Relaxed structures: In3GaTe4

Films of In3GaTe4 with (100) faces were cut to different thicknesses. Each has the bulk's composition, and bare surfaces. The in-plane lattice was held at the bulk's, and all atoms relaxed.

The (100) surface of In3GaTe4 (I-42m), 4.1 Å film, relaxed in PBEsol (VASP):
8
Lattice="8.2928 0 0 0 6.8804 0 0 0 16.0201" pbc="T T F"
Te 5.678 1.837 6.536
Te 2.614 5.043 6.536
In 0 0 8.01
In 4.146 0 8.01
In 0 3.44 8.01
Ga 4.146 3.44 8.01
Te 2.614 1.837 9.484
Te 5.678 5.043 9.484

The (100) surface of In3GaTe4 (I-42m), 8.3 Å film, relaxed in PBEsol (VASP):
16
Lattice="8.2928 0 0 0 6.8804 0 0 0 20.1665" pbc="T T F"
Te 5.696 1.866 6.524
Te 2.596 5.014 6.524
In 4.146 0 7.875
Ga 4.146 3.44 7.946
In 0 0 8.171
In 0 3.44 8.215
Te 2.678 1.813 9.521
Te 5.615 5.067 9.521
Te 6.824 1.627 10.645
Te 1.469 5.254 10.645
In 4.146 0 11.951
In 4.146 3.44 11.995
Ga 0 0 12.22
In 0 3.44 12.291
Te 1.55 1.574 13.643
Te 6.743 5.307 13.643

The (100) surface of In3GaTe4 (I-42m), 12.4 Å film, relaxed in PBEsol (VASP):
24
Lattice="8.2928 0 0 0 6.8804 0 0 0 24.3129" pbc="T T F"
Te 5.674 1.869 6.539
Te 2.619 5.012 6.539
In 4.146 0 7.917
Ga 4.146 3.44 7.988
In 0 0 8.132
In 0 3.44 8.174
Te 2.651 1.809 9.527
Te 5.642 5.072 9.527
Te 6.798 1.599 10.627
Te 1.495 5.282 10.627
Ga 0 0 12.156
In 4.146 0 12.156
In 0 3.44 12.156
In 4.146 3.44 12.156
Te 1.495 1.599 13.686
Te 6.798 5.282 13.686
Te 5.642 1.809 14.785
Te 2.651 5.072 14.785
In 0 3.44 16.139
In 0 0 16.181
Ga 4.146 3.44 16.325
In 4.146 0 16.396
Te 2.619 1.869 17.774
Te 5.674 5.012 17.774
